Relaxed structures: Cu2HgSnS4

In Cu2HgSnS4, one Sn atom in 4 was replaced by V, Ge or Pb. All runs used one cell of 32 atoms, in which the atoms and the lattice relaxed.

V substituting for Sn in Cu2HgSnS4 (I-42m), 1 in 4, spin-polarized, relaxed in r2SCAN (VASP):
{"group": "I-4m2", "cell": {"a": 7.872, "c": 21.61}, "sites": [["Cu", "16j", 0.2458, 0.2473, 0.6225], ["Hg", "4e", 0, 0, 0.2463], ["Hg", "4f", 0, 0.5, 0.506], ["S", "8i", 0, 0.2231, 0.5655], ["S", "8i", 0, 0.2425, 0.0698], ["S", "8i", 0, 0.2572, 0.3197], ["S", "8i", 0, 0.2644, 0.8234], ["Sn", "2a", 0, 0, 0], ["Sn", "2c", 0, 0.5, 0.25], ["Sn", "2d", 0, 0.5, 0.75], ["V", "2b", 0, 0, 0.5]]}

V substituting for Sn in Cu2HgSnS4 (I-42m), 1 in 4, spin-polarized, relaxed in PBEsol (VASP):
{"group": "I-4m2", "cell": {"a": 7.797, "c": 21.495}, "sites": [["Cu", "16j", 0.2456, 0.2465, 0.6225], ["Hg", "4e", 0, 0, 0.2455], ["Hg", "4f", 0, 0.5, 0.5051], ["S", "8i", 0, 0.2206, 0.5655], ["S", "8i", 0, 0.2448, 0.0706], ["S", "8i", 0, 0.2542, 0.3204], ["S", "8i", 0, 0.2629, 0.8248], ["Sn", "2a", 0, 0, 0], ["Sn", "2c", 0, 0.5, 0.25], ["Sn", "2d", 0, 0.5, 0.75], ["V", "2b", 0, 0, 0.5]]}

Ge substituting for Sn in Cu2HgSnS4 (I-42m), 1 in 4, relaxed in r2SCAN (VASP):
{"group": "I-4m2", "cell": {"a": 7.876, "c": 21.636}, "sites": [["Cu", "16j", 0.2456, 0.246, 0.6232], ["Ge", "2b", 0, 0, 0.5], ["Hg", "4e", 0, 0, 0.2457], ["Hg", "4f", 0, 0.5, 0.5005], ["S", "8i", 0, 0.2254, 0.5654], ["S", "8i", 0, 0.2398, 0.0708], ["S", "8i", 0, 0.257, 0.3197], ["S", "8i", 0, 0.265, 0.8234], ["Sn", "2a", 0, 0, 0], ["Sn", "2c", 0, 0.5, 0.25], ["Sn", "2d", 0, 0.5, 0.75]]}

Ge substituting for Sn in Cu2HgSnS4 (I-42m), 1 in 4, relaxed in PBEsol (VASP):
{"group": "I-4m2", "cell": {"a": 7.813, "c": 21.522}, "sites": [["Cu", "16j", 0.2458, 0.2463, 0.6231], ["Ge", "2b", 0, 0, 0.5], ["Hg", "4e", 0, 0, 0.246], ["Hg", "4f", 0, 0.5, 0.5005], ["S", "8i", 0, 0.2277, 0.5663], ["S", "8i", 0, 0.242, 0.0716], ["S", "8i", 0, 0.2549, 0.3205], ["S", "8i", 0, 0.2627, 0.8242], ["Sn", "2a", 0, 0, 0], ["Sn", "2c", 0, 0.5, 0.25], ["Sn", "2d", 0, 0.5, 0.75]]}

Pb substituting for Sn in Cu2HgSnS4 (I-42m), 1 in 4, relaxed in r2SCAN (VASP):
{"group": "I-4m2", "cell": {"a": 7.927, "c": 21.962}, "sites": [["Cu", "16j", 0.2456, 0.2491, 0.8744], ["Hg", "4e", 0, 0, 0.2542], ["Hg", "4f", 0, 0.5, 0.5019], ["Pb", "2b", 0, 0, 0.5], ["S", "8i", 0, 0.2398, 0.07], ["S", "8i", 0, 0.2494, 0.5755], ["S", "8i", 0, 0.2561, 0.8182], ["S", "8i", 0, 0.2639, 0.3215], ["Sn", "2a", 0, 0, 0], ["Sn", "2c", 0, 0.5, 0.25], ["Sn", "2d", 0, 0.5, 0.75]]}

Pb substituting for Sn in Cu2HgSnS4 (I-42m), 1 in 4, relaxed in PBEsol (VASP):
{"group": "I-4m2", "cell": {"a": 7.857, "c": 21.874}, "sites": [["Cu", "16j", 0.2468, 0.2489, 0.8743], ["Hg", "4e", 0, 0, 0.2535], ["Hg", "4f", 0, 0.5, 0.5012], ["Pb", "2b", 0, 0, 0.5], ["S", "8i", 0, 0.2422, 0.0711], ["S", "8i", 0, 0.252, 0.5758], ["S", "8i", 0, 0.2542, 0.8193], ["S", "8i", 0, 0.2613, 0.3222], ["Sn", "2a", 0, 0, 0], ["Sn", "2c", 0, 0.5, 0.25], ["Sn", "2d", 0, 0.5, 0.75]]}
